Crystal record: Sr2Fe4GeP3 (Amm2)

The starting structure is a calculated one, made by putting other elements into a structure from the Materials Project or the Crystallography Open Database and relaxing it with the learned potential PET-OMat.

Structure relaxed by r2SCAN in the program VASP. Relaxed separately: PBEsol (GPAW) and the machine-learned potential PET-OMat-S.

Computing times, on virtual CPUs of a shared AMD EPYC server
Method | k-points | One run
r2SCAN (VASP) | 6×7×7 | not given
r2SCAN (GPAW) | 6×7×7 | 5.8 min on 8 CPUs
PBEsol (GPAW) | 6×7×7 | 2.4 min on 6 CPUs
v2-sregTM (VASP) | 6×7×7 | not given
PET-OMat-S | n/a | under 1 s on 1 CPU
PBEsol+DMFT (w2dynamics) | 6×8×8 | not given
One run is the wall time to compute the 10-atom cell from scratch, at fixed geometry with those k-points, plus any analysis of its bands, orbitals and charges, which differs between methods. DMFT's k-points and times are for primitive cells, which can have fewer atoms, and one run covers its bands and all the iterations of its loop.

The properties listed below are for a state with no moment on Fe. The formation energy's elemental references include orthorhombic P. The density of states is a broadened average over interpolated bands, and can be 20% or more from the value at the Fermi level itself. The k-mesh alone can make changes of about 3% in the density of states, so its trend here is hardly resolved.

The crystal is orthorhombic, Amm2 (No. 38), with a = 5.478 Å, b = 5.479 Å, c = 11.071 Å. Its sites are P 2a (0, 0, 0.3476), 2b (1/2, 0, 0.8461), 2b (1/2, 0, 0.1625); Fe 8f (0.255, 0.245, 0.2570); Ge 2a (0, 0, 0.6488); Sr 2a (0, 0, 0), 2b (1/2, 0, 0.5018).

Method | Formation energy (eV/atom) | Volume per atom (Å³) | Bulk modulus (GPa) | Density of states at E_F (states/eV per atom)
r2SCAN | −0.564 | 16.61 | n/a | 0.54
PBEsol | −0.751 | 16.07 | n/a | 0.54
PET-OMat-S | −0.686 | 16.82 | 73 | n/a

It has no band gap in r2SCAN, and the states at the Fermi level are mainly Fe d. Dynamical mean-field theory (PBEsol+DMFT in w2dynamics; U = 6.6 eV and J = 0.82 eV on Fe d; a static U of 2 eV on P p) describes the paramagnet at 600 K. Such results depend on U and J, and some true Mott insulators stay metals. The paramagnet is a Fermi liquid. It has a mass enhancement of 1.4 and no large unscreened d moment.

At 0 K, PET-OMat-S finds no imaginary vibration in a supercell of 80 atoms.